Relaxed structures: AuSn2

Biaxial strain was applied to AuSn2 in the (001) plane. Positive strain is tensile. The atoms and the rest of the lattice relaxed, so that the only stress is the imposed one.

AuSn2 (Pbca), relaxed in PBE (VASP):
{"group": "Pbca", "cell": {"a": 7.05, "b": 7.161, "c": 12.126}, "sites": [["Au", "8c", 0.0105, 0.6138, 0.619], ["Sn", "8c", 0.13, 0.5229, 0.1733], ["Sn", "8c", 0.1456, 0.7456, 0.4131]]}

AuSn2 (Pbca), -1.5% biaxial strain in the (001) plane, relaxed in PBE (VASP):
{"group": "Pbca", "cell": {"a": 6.945, "b": 7.053, "c": 12.358}, "sites": [["Au", "8c", 0.0094, 0.6159, 0.6199], ["Sn", "8c", 0.1287, 0.5196, 0.1766], ["Sn", "8c", 0.143, 0.7455, 0.4178]]}

AuSn2 (Pbca), -0.75% biaxial strain in the (001) plane, relaxed in PBE (VASP):
{"group": "Pbca", "cell": {"a": 6.998, "b": 7.107, "c": 12.224}, "sites": [["Au", "8c", 0.01, 0.6138, 0.6192], ["Sn", "8c", 0.1295, 0.5224, 0.1749], ["Sn", "8c", 0.1443, 0.7466, 0.4153]]}

AuSn2 (Pbca), +0.75% biaxial strain in the (001) plane, relaxed in PBE (VASP):
{"group": "Pbca", "cell": {"a": 7.104, "b": 7.214, "c": 12.023}, "sites": [["Au", "8c", 0.0107, 0.6143, 0.6189], ["Sn", "8c", 0.131, 0.5231, 0.1716], ["Sn", "8c", 0.1466, 0.7446, 0.4107]]}

AuSn2 (Pbca), +1.5% biaxial strain in the (001) plane, relaxed in PBE (VASP):
{"group": "Pbca", "cell": {"a": 7.157, "b": 7.268, "c": 11.931}, "sites": [["Au", "8c", 0.011, 0.6144, 0.619], ["Sn", "8c", 0.1313, 0.523, 0.1699], ["Sn", "8c", 0.1478, 0.7439, 0.4091]]}

AuSn2 (Pbca), +1.5% biaxial strain in the (001) plane, other dimensions held, relaxed in PBE (VASP):
{"group": "Pbca", "cell": {"a": 7.157, "b": 7.268, "c": 12.125}, "sites": [["Au", "8c", 0.0103, 0.6189, 0.6199], ["Sn", "8c", 0.1311, 0.5188, 0.1716], ["Sn", "8c", 0.1465, 0.7394, 0.4107]]}
